Relaxed structures: Hf2WSi2

In Hf2WSi2, a fraction x of the W atoms was replaced by Mo. Every composition used one cell of 10 atoms with 2 of these sites, and the atoms and the lattice relaxed.

Hf2WSi2 (P4/mbm), relaxed in PBEsol (our DFT code):
{"group": "P4/mbm", "cell": {"a": 6.618, "c": 3.713}, "sites": [["Hf", "4g", 0.1741, 0.6741, 0], ["Si", "4h", 0.1283, 0.3717, 0.5], ["W", "2b", 0, 0, 0.5]]}

Hf2WSi2 (P4/mbm), relaxed in OFR2 (VASP):
{"group": "P4/mbm", "cell": {"a": 6.616, "c": 3.721}, "sites": [["Hf", "4g", 0.1743, 0.6743, 0], ["Si", "4h", 0.128, 0.372, 0.5], ["W", "2b", 0, 0, 0.5]]}

Hf2WSi2 (P4/mbm), relaxed in r2SCAN+SOC (our DFT code):
{"group": "P4/mbm", "cell": {"a": 6.638, "c": 3.741}, "sites": [["Hf", "4g", 0.1742, 0.6742, 0], ["Si", "4h", 0.128, 0.372, 0.5], ["W", "2b", 0, 0, 0.5]]}

Hf2WSi2 (P4/mbm), relaxed in HSE06 (our DFT code):
{"group": "P4/mbm", "cell": {"a": 6.638, "c": 3.749}, "sites": [["Hf", "4g", 0.1744, 0.6744, 0], ["Si", "4h", 0.1282, 0.3718, 0.5], ["W", "2b", 0, 0, 0.5]]}

Hf4MoWSi4 (P4/m), relaxed in PBEsol (our DFT code):
{"group": "P4/m", "cell": {"a": 6.619, "c": 3.719}, "sites": [["Hf", "4j", 0.1746, 0.6738, 0], ["Mo", "1b", 0, 0, 0.5], ["Si", "4k", 0.1279, 0.3715, 0.5], ["W", "1d", 0.5, 0.5, 0.5]]}

Hf4MoWSi4 (P4/m), relaxed in OFR2 (VASP):
{"group": "P4/m", "cell": {"a": 6.62, "c": 3.725}, "sites": [["Hf", "4j", 0.1747, 0.674, 0], ["Mo", "1b", 0, 0, 0.5], ["Si", "4k", 0.1277, 0.372, 0.5], ["W", "1d", 0.5, 0.5, 0.5]]}

Hf4MoWSi4 (P4/m), relaxed in r2SCAN+SOC (our DFT code):
{"group": "P4/m", "cell": {"a": 6.645, "c": 3.743}, "sites": [["Hf", "4j", 0.1745, 0.6742, 0], ["Mo", "1b", 0, 0, 0.5], ["Si", "4k", 0.1279, 0.3723, 0.5], ["W", "1d", 0.5, 0.5, 0.5]]}

Hf4MoWSi4 (P4/m), relaxed in HSE06 (our DFT code):
{"group": "P4/m", "cell": {"a": 6.642, "c": 3.752}, "sites": [["Hf", "4j", 0.1745, 0.6746, 0], ["Mo", "1b", 0, 0, 0.5], ["Si", "4k", 0.128, 0.3721, 0.5], ["W", "1d", 0.5, 0.5, 0.5]]}

Hf2MoSi2 (P4/mbm), relaxed in PBEsol (our DFT code):
{"group": "P4/mbm", "cell": {"a": 6.62, "c": 3.724}, "sites": [["Hf", "4g", 0.1743, 0.6743, 0], ["Mo", "2b", 0, 0, 0.5], ["Si", "4h", 0.1281, 0.3719, 0.5]]}

Hf2MoSi2 (P4/mbm), relaxed in r2SCAN+SOC (our DFT code):
{"group": "P4/mbm", "cell": {"a": 6.651, "c": 3.745}, "sites": [["Hf", "4g", 0.1745, 0.6745, 0], ["Mo", "2b", 0, 0, 0.5], ["Si", "4h", 0.1275, 0.3725, 0.5]]}
